Crystal record: Sc2B3N5 (C2)

This crystal was derived from Al2B3N5 (C2; itself made from BN by substitution) by replacing Al by Sc.

How was it computed?
PBEsol: plane-wave DFT (VASP), gave the structure
PET-MAD-S 1.6: machine-learned potential, relaxed for itself

Computing times, on virtual CPUs of a shared server
Method | k-points | One run
PBEsol (VASP) | 10×10×8 | 3.2 min on 6 CPUs
PET-MAD-S 1.6 | n/a | under 1 s on 1 CPU
One run is the wall time to compute the 10-atom cell from scratch, at fixed geometry with those k-points, plus any analysis of its bands, orbitals and charges, which differs between methods.

The cell's proportions changed by 57% as it relaxed.

Where are the atoms?
data_Sc2B3N5
_symmetry_space_group_name_H-M 'C2'
_symmetry_Int_Tables_number 5
_cell_length_a 7.49
_cell_length_b 4.984
_cell_length_c 5.199
_cell_angle_alpha 90
_cell_angle_beta 116.9
_cell_angle_gamma 90
loop_
_atom_site_label
_atom_site_fract_x
_atom_site_fract_y
_atom_site_fract_z
B1 0.1019 0.2606 0.2366
B2 0 0.6551 0.5
N1 0.3093 0.3263 0.4096
N2 0.0374 0.475 0.767
N3 0 0.0544 0
Sc1 0.2227 0.7084 0.1789

Sc has 1 B at 2.48 and 6 N at 2.15 to 2.39 Å.

What does the calculation predict?
Band gap (eV): PBEsol gives 1.70
Formation energy (eV/atom): PBEsol gives −1.309, PET-MAD-S 1.6 gives −1.355
Volume per atom (Å³): PBEsol gives 8.65, PET-MAD-S 1.6 gives 8.77
Bulk modulus (GPa): PET-MAD-S 1.6 gives 207

In PBEsol the gap is nearly direct; the valence edge is mainly N p; the conduction edge is mainly Sc d and N p.

What is known of its stability?
At 0 K, PET-MAD-S 1.6 finds it unstable, with imaginary vibration in a supercell of 80 atoms (down to 93i cm⁻¹).